Relaxed structures: Pt2LiAg3H4

In Pt2LiAg3H4, every Pt atom was replaced by Ni, Pd or Sn. Each began in the structure of Pt2LiAg3H4, and the atoms and the lattice relaxed within its symmetry.

Ni2LiAg3H4 (C2), held on the lattice of Pt2LiAg3H4, relaxed in PBEsol (VASP):
{"group": "C2", "cell": {"a": 4.674, "b": 10.388, "c": 4.679, "beta": 103.2}, "sites": [["Ag", "2a", 0, 0.3617, 0], ["Ag", "2b", 0, 0.1417, 0.5], ["Ag", "2b", 0, 0.8601, 0.5], ["H", "2a", 0, 0.1529, 0], ["H", "2a", 0, 0.8496, 0], ["H", "2b", 0, 0.3438, 0.5], ["H", "2b", 0, 0.6505, 0.5], ["Li", "2a", 0, 0.6436, 0], ["Ni", "2a", 0, 0.9993, 0], ["Ni", "2b", 0, 0.4969, 0.5]]}
